Monoclinic ZrPtSe2Te2 from first principles

The starting structure is that of PtSe2 (P-3m1), with 1/2 of the Pt replaced by Zr and 1/2 of the Se replaced by Te in one ordered arrangement.

How was it computed?
We optimised the atoms and lattice with plane-wave r2SCAN+D3(BJ) in VASP, keeping the symmetry. We then ran the hybrid HSE06+D3(BJ) (VASP) and the hybrid HSEsol (VASP) on the result. For comparison we relaxed it with rev-vdW-DF2 (VASP).

Computing times, on virtual CPUs of a shared Intel Xeon server
Method | k-points | One run
r2SCAN+D3(BJ) (VASP) | 9×6×9 | not given
r2SCAN+D3(BJ) (GPAW) | 9×6×9 | 7.5 min on 8 CPUs
rev-vdW-DF2 (VASP) | 9×6×9 | not given
r2SCAN (VASP) | 9×6×9 | not given
r2SCAN-L (VASP) | 9×6×9 | not given
HSE06+D3(BJ) (VASP) | 8×6×8 | not given
HSEsol (VASP) | 8×6×8 | not given
One run is the wall time to compute the 6-atom cell from scratch, at fixed geometry with those k-points, plus any analysis of its bands, orbitals and charges, which differs between methods. HSE06+D3(BJ) (VASP) takes its exact exchange from every second k-point along each axis. HSEsol (VASP) takes its exact exchange from every second k-point along each axis.

HSE06+D3(BJ) tends to make a metal's bands too wide and its moments too large, so a GGA is often nearer to measurement. HSEsol tends to make a metal's bands too wide and its moments too large, so a GGA is often nearer to measurement. HSEsol is HSE06's screened hybrid on PBEsol in place of PBE. The density of states is a broadened average over interpolated bands, and can be 20% or more from the value at the Fermi level itself.

Where are the atoms?
The crystal is monoclinic (Cm). Its primitive cell in extended XYZ format, in Å:
6
Lattice="0 3.8454 0 -3.164 0 5.6289 3.9308 -1.9227 5.8162" pbc="T T T"
Se -0.584 0 4.597
Se -0.211 0 9.745
Zr -1.698 1.923 3.219
Te 1.622 1.923 6.881
Te 0.763 1.923 1.484
Pt 0.826 1.923 11.223

What does the calculation predict?
Property | r2SCAN+D3(BJ) | HSE06+D3(BJ) | rev-vdW-DF2 | HSEsol
Formation energy (eV/atom) | −0.830 | n/a | −0.720 | n/a
Volume per atom (Å³) | 25.98 | n/a | 25.52 | n/a
Density of states at E_F (states/eV per atom) | 0.17 | 0.07 | 0.26 | 0.08

It has no band gap in r2SCAN+D3(BJ), and the states at the Fermi level are mainly Te p and Pt d. It has none in HSE06+D3(BJ) or HSEsol either.